Relaxed structures: NbVMnSe4

In NbVMnSe4, one Se atom in 16 (next to 1 Mn, 1 Nb and 2 V) was replaced by Cl, As or Te. All runs used one cell of 28 atoms, in which the atoms and the lattice relaxed.

NbVMnSe4 (P1), spin-polarized, relaxed in PBEsol:
28
Lattice="2.743 -3.4031 -5.5573 -6.6717 -5.075 -0.0718 -3.9665 5.1056 -5.6302" pbc="T T T"
Mn -1.229 1.699 -11.176
Se -3.175 0.016 -10.951
V -5.372 -3.377 -9.383
V -5.381 0.02 -9.383
Se -7.756 -3.382 -8.756
Se -1.074 -1.703 -8.683
Se -4.108 -1.675 -8.139
Se -4.117 1.721 -8.139
Nb -6.508 -5.077 -7.354
Nb -6.518 -1.681 -7.355
Se -8.711 -1.678 -5.711
Se -2.011 -6.791 -5.638
Mn -3.943 -5.085 -5.617
Se -2.02 -3.395 -5.639
Mn -3.953 -1.689 -5.618
Se -2.03 0.001 -5.639
Mn -3.962 1.706 -5.618
Se -5.899 -3.373 -5.393
Se -5.909 0.023 -5.394
Se 0.782 -1.694 -5.321
V -1.424 -1.691 -3.753
V -1.433 1.706 -3.754
Se -3.798 -5.091 -3.126
Se -3.808 -1.695 -3.126
Se -6.841 -1.668 -2.581
Se -0.16 0.011 -2.509
Nb -2.561 -3.391 -1.725
Nb -2.57 0.005 -1.725

NbVMnSe4 (P1), spin-polarized, relaxed in r2SCAN (doubtful: the cells may differ in a second way, such as a distortion that only some of them made, so their differences needn't come from the stated change):
28
Lattice="2.8232 -3.5951 -5.7033 -6.8847 -5.3879 -0.0663 -4.0935 5.4294 -5.8054" pbc="T T T"
Mn -1.263 1.825 -11.497
Se -3.269 0.049 -11.291
V -5.499 -3.559 -9.794
V -5.508 0.055 -9.803
Se -7.891 -3.582 -8.908
Se -0.999 -1.797 -8.83
Se -4.378 -5.354 -8.358
Se -4.388 -1.751 -8.372
Se -4.394 1.852 -8.375
Nb -6.735 -5.385 -7.458
Nb -6.744 -1.783 -7.468
Se -9.032 -1.759 -5.887
Se -2.123 -7.181 -5.792
Mn -4.062 -5.39 -5.762
Se -2.131 -3.577 -5.803
Mn -4.07 -1.786 -5.776
Se -2.139 0.026 -5.81
Mn -4.078 1.816 -5.78
Se -6.076 -3.562 -5.57
Se -6.085 0.04 -5.579
Se 0.816 -1.779 -5.495
V -1.421 -1.782 -4.007
V -1.43 1.832 -4.016
Se -3.806 -5.408 -3.109
Se -3.814 -1.805 -3.12
Se -0.311 0.026 -2.584
Nb -2.658 -3.608 -1.67
Nb -2.666 -0.006 -1.681

NbVMnSe4 (P1), spin-polarized, relaxed in HSE06:
28
Lattice="2.7944 -3.6012 -5.7835 -6.9383 -5.4177 -0.1157 -4.1331 5.4164 -5.9132" pbc="T T T"
Mn -1.345 1.751 -11.459
V -5.549 -0.024 -10.101
V -5.614 -3.558 -10.003
Se -1.073 -1.807 -9.094
Se -7.912 -3.612 -8.916
Se -4.543 1.783 -8.56
Se -4.519 -1.767 -8.477
Nb -6.828 -1.549 -7.621
Nb -6.837 1.536 -7.625
Nb 0.096 -0.264 -7.502
Mn -4.073 -5.336 -5.965
Se -9.073 -1.767 -6.027
Mn -4.067 1.882 -5.972
Se -2.204 -7.245 -5.94
Se -6.202 -3.613 -5.865
Se -2.14 -3.567 -5.905
Se -2.198 -0.027 -5.947
Se -6.197 3.605 -5.872
Mn -4.145 -1.866 -5.669
Se -6.133 0.009 -5.647
Se 0.8 -1.791 -5.524
V -1.411 1.777 -4.194
V -1.476 -1.756 -4.097
Se -3.873 -5.423 -3.304
Se -3.773 -1.811 -3.01
Se -7.343 -1.834 -2.77
Se -0.381 0.034 -2.571
Nb -2.69 0.253 -1.715

Cl substituting for Se (next to 1 Mn, 1 Nb and 2 V) in NbVMnSe4 (P1), 1 in 16, spin-polarized, relaxed in PBEsol:
28
Lattice="2.7268 -3.4006 -5.5355 -6.6957 -5.0764 -0.0994 -3.9995 5.1009 -5.635" pbc="T T T"
Mn -7.954 -3.378 -11.171
Se -3.216 0.023 -10.963
V -5.423 -3.395 -9.365
V -5.449 0.044 -9.384
Se -7.811 -3.387 -8.719
Se -1.124 -1.693 -8.664
Se -4.161 -1.664 -8.155
Se -4.152 1.726 -8.142
Nb -6.546 -5.094 -7.361
Nb -6.561 -1.671 -7.357
Se -8.77 -1.68 -5.727
Se -2.037 -6.797 -5.626
Mn -3.962 -5.088 -5.625
Se -2.039 -3.384 -5.65
Mn -3.986 -1.677 -5.634
Se -2.048 -0.002 -5.626
Mn -3.995 1.689 -5.624
Se -5.938 -3.375 -5.409
Se -5.949 0.023 -5.404
Se 0.79 -1.712 -5.32
V -1.461 -1.72 -3.768
V -1.475 1.725 -3.76
Se -3.842 -5.092 -3.121
Se -3.835 -1.7 -3.131
Se -6.859 -1.692 -2.604
Cl -0.286 0.003 -2.596
Nb -2.575 0.01 -1.766
Nb -2.57 -3.396 -1.74

Cl substituting for Se (next to 1 Mn, 1 Nb and 2 V) in NbVMnSe4 (P1), 1 in 16, spin-polarized, relaxed in r2SCAN (doubtful):
28
Lattice="2.7935 -3.6164 -5.7198 -6.8978 -5.392 -0.1256 -4.1426 5.4225 -5.8436" pbc="T T T"
Mn -1.301 1.677 -11.228
V -5.542 -3.522 -9.906
V -5.638 -0.07 -9.839
Se -1.133 -1.783 -9.024
Se -7.847 -3.629 -8.838
Se -4.501 1.791 -8.49
Se -4.413 -1.762 -8.434
Nb -6.789 -1.592 -7.586
Nb 0.064 -3.325 -7.382
Nb 0.067 -0.333 -7.365
Se -9.036 -1.749 -5.967
Se -2.209 -7.217 -5.87
Mn -4.068 -5.3 -5.889
Se -2.202 -0.021 -5.868
Mn -4.07 1.937 -5.893
Se -2.133 -3.579 -5.844
Mn -4.137 -1.889 -5.763
Se -6.178 3.649 -5.765
Se -6.165 -3.604 -5.741
Se -6.084 0.05 -5.635
Se 0.929 -1.842 -5.43
V -1.432 -1.784 -4.101
V -1.493 1.751 -4.063
Se -3.926 -5.359 -3.231
Se -3.747 -1.762 -3.083
Se -7.302 -1.82 -2.747
Cl -0.443 0.014 -2.656
Nb -2.691 -3.755 -1.735

As substituting for Se (next to 1 Mn, 1 Nb and 2 V) in NbVMnSe4 (P1), 1 in 16, spin-polarized, relaxed in PBEsol:
28
Lattice="2.7419 -3.4005 -5.5687 -6.6259 -5.0699 -0.0515 -3.9221 5.0999 -5.6195" pbc="T T T"
Se -3.124 0.008 -10.931
V -5.306 -3.392 -9.381
V -5.343 0.021 -9.372
Se -7.682 -3.387 -8.759
Se -1.01 -1.71 -8.691
Se -4.06 -1.673 -8.134
Se -4.064 1.715 -8.127
Nb -6.47 -1.674 -7.351
Nb -6.43 -5.063 -7.342
Se -8.648 -1.672 -5.704
Se -2.002 -6.786 -5.643
Mn -3.903 -5.076 -5.6
Se -2.012 -3.395 -5.638
Mn -3.912 -1.671 -5.611
Se -1.986 0.003 -5.643
Mn -3.923 1.69 -5.612
Se -5.836 -3.368 -5.372
Se -5.863 0.016 -5.374
Se 0.801 -1.685 -5.306
V -1.36 -1.67 -3.76
V -1.365 1.687 -3.762
Se -3.831 -5.079 -3.096
Se -3.746 -1.679 -3.124
Se -6.765 -1.672 -2.551
As -0.124 0.01 -2.478
Nb -2.548 -3.395 -1.715
Nb -2.535 0.006 -1.673
Mn -0.019 -0.01 -0.016

As substituting for Se (next to 1 Mn, 1 Nb and 2 V) in NbVMnSe4 (P1), 1 in 16, spin-polarized, relaxed in r2SCAN (doubtful: the cells may differ in a second way, such as a distortion that only some of them made, so their differences needn't come from the stated change):
28
Lattice="2.821 -3.6074 -5.7347 -6.905 -5.4168 -0.0728 -4.0803 5.4182 -5.8141" pbc="T T T"
Se -3.245 0.01 -11.302
V -5.477 -3.635 -9.909
V -5.511 0.045 -9.847
Se -7.936 -3.625 -9.094
Se -0.938 -1.785 -8.765
Se -4.438 -5.397 -8.352
Se -4.445 -1.824 -8.407
Se -4.398 1.828 -8.373
Nb -6.778 -5.176 -7.472
Nb -6.773 -2.077 -7.475
Se -9.057 -1.827 -5.944
Se -2.104 -7.19 -5.837
Se -2.177 -3.623 -5.842
Mn -4.016 -1.769 -5.83
Se -2.138 0.035 -5.825
Mn -4.075 -5.457 -5.663
Se -6.112 -0.016 -5.688
Mn -4.099 1.777 -5.656
Se 0.77 -1.782 -5.596
Se -6.046 -3.611 -5.502
V -1.435 -1.826 -4.055
V -1.45 1.836 -4.019
Se -3.859 -1.8 -3.185
Se -3.752 -5.454 -3.034
As -0.325 -0.01 -2.602
Nb -2.666 -3.488 -1.706
Nb -2.603 -0.134 -1.705
Mn -6.834 -5.337 -0.16

Te substituting for Se (next to 1 Mn, 1 Nb and 2 V) in NbVMnSe4 (P1), 1 in 16, spin-polarized, relaxed in PBEsol:
28
Lattice="2.7518 -3.4131 -5.5873 -6.7124 -5.0871 -0.0836 -4.0025 5.1213 -5.6725" pbc="T T T"
Mn -1.284 1.74 -11.158
Se -3.216 0.026 -11.03
V -5.434 -3.396 -9.456
V -5.397 0.047 -9.463
Se -7.813 -3.384 -8.787
Se -1.098 -1.705 -8.735
Se -4.161 -1.681 -8.209
Se -4.151 1.7 -8.175
Nb -6.566 -5.097 -7.402
Nb -6.563 -1.67 -7.409
Se -8.803 -1.655 -5.777
Se -2.017 -6.808 -5.663
Mn -3.988 -5.136 -5.669
Se -2.076 -3.425 -5.701
Mn -3.999 -1.661 -5.672
Se -2.035 -0.004 -5.646
Mn -3.982 1.684 -5.645
Se -5.947 -3.362 -5.458
Se 0.751 -1.725 -5.362
Se -5.961 0.026 -5.442
V -1.461 -1.831 -3.814
V -1.483 1.835 -3.816
Se -3.759 -5.101 -3.18
Se -3.83 -1.715 -3.158
Se -6.904 -1.64 -2.603
Te -0.059 0.016 -2.54
Nb -2.569 -3.399 -1.735
Nb -2.624 -0.001 -1.728

Te substituting for Se (next to 1 Mn, 1 Nb and 2 V) in NbVMnSe4 (P1), 1 in 16, spin-polarized, relaxed in r2SCAN (doubtful: the cells may differ in a second way, such as a distortion that only some of them made, so their differences needn't come from the stated change):
28
Lattice="2.8084 -3.6118 -5.7898 -6.925 -5.4383 -0.0896 -4.0957 5.4272 -5.8883" pbc="T T T"
Mn -1.324 1.755 -11.379
V -5.484 -0.022 -10.051
V -5.574 -3.582 -9.961
Se -7.865 -3.624 -8.897
Se -4.496 -5.434 -8.524
Se -4.466 -1.786 -8.466
Se -4.473 1.773 -8.522
Nb -6.791 -1.556 -7.576
Nb -6.795 1.537 -7.584
Nb 0.114 -0.261 -7.49
Se -9.066 -1.764 -5.997
Se -2.182 -7.263 -5.908
Mn -4.062 -5.373 -5.942
Se -2.159 -3.6 -5.922
Se -2.182 -0.031 -5.921
Mn -4.044 1.881 -5.934
Se -6.16 -3.617 -5.813
Se -6.145 3.613 -5.805
Mn -4.126 -1.866 -5.675
Se -6.074 0.003 -5.596
Se 0.831 -1.811 -5.513
V -1.42 1.834 -4.194
V -1.481 -1.833 -4.112
Se -3.829 -5.438 -3.326
Se -3.862 1.803 -3.317
Se -3.759 -1.831 -3.044
Te -0.175 0.02 -2.577
Nb -2.711 0.242 -1.693
